Trigonal Nb2RuMo4 from first principles

Nb2RuMo4 was derived from Nb2WMo4 (R3m; itself made from Mo by substitution) by replacing W by Ru.

We optimised the atoms and lattice with plane-wave r2SCAN in our DFT code, keeping the symmetry. For comparison we relaxed it with PBEsol (our DFT code).

Computing times, on virtual CPUs of a shared AMD EPYC server
Method | k-points | One run
r2SCAN (our DFT code) | 11×11×11 | 2.6 min on 1 CPU
PBEsol (our DFT code) | 11×11×11 | 1.7 min on 1 CPU
MS-PBEl (VASP) | 11×11×11 | not given
MS2 (VASP) | 11×11×11 | not given
HSE06 (our DFT code) | 9×9×9 | 84 s on 12 CPUs
HSEsol (our DFT code) | 9×9×9 | 77 s on 12 CPUs
One run is the wall time to compute the 7-atom cell from scratch, at fixed geometry with those k-points, plus any analysis of its bands, orbitals and charges, which differs between methods.

The resistivity is only the part that phonons cause in a perfect, ordered crystal, by the Boltzmann equation with harmonic phonons and no thermal expansion. In tests, half of 74 compounds measured 1.1 to 2 times r2SCAN's value, or 1.2 to 2.1 times PBEsol's, in part from their defects. A quarter measured more, carbides often several times as much, and a few about a third less than was computed. The mean over directions is the inverse of the mean conductivity, and is near a polycrystal's value.

The crystal is trigonal (R3m). Its primitive cell in POSCAR format:
Nb2RuMo4
1.0
-4.4776 0 0
2.2388 -3.8778 0
2.2388 1.2926 6.4265
Nb Mo Ru
2 4 1
Direct
0.1436 0.5718 0.7154
0.8552 0.4276 0.2828
0.9976 0.9988 0.9965
0.5731 0.2866 0.8597
0.7136 0.8568 0.5704
0.4302 0.7151 0.1453
0.2866 0.1433 0.43

At 0 K, r2SCAN finds no imaginary vibration in a supercell of 448 atoms.

Property | Method and value
Formation energy (eV/atom) | r2SCAN gives −0.054, PBEsol gives −0.042
Volume per atom (Å³) | r2SCAN gives 15.94, PBEsol gives 15.61
Resistivity from phonons at 300 K (mean over directions), in μΩ cm | r2SCAN gives 30.7, PBEsol gives 29.8
Bulk modulus (GPa) | PBEsol gives 258

It has no band gap in r2SCAN, and the states at the Fermi level are mainly Mo d and Nb d. It has none in HSE06 or HSEsol either.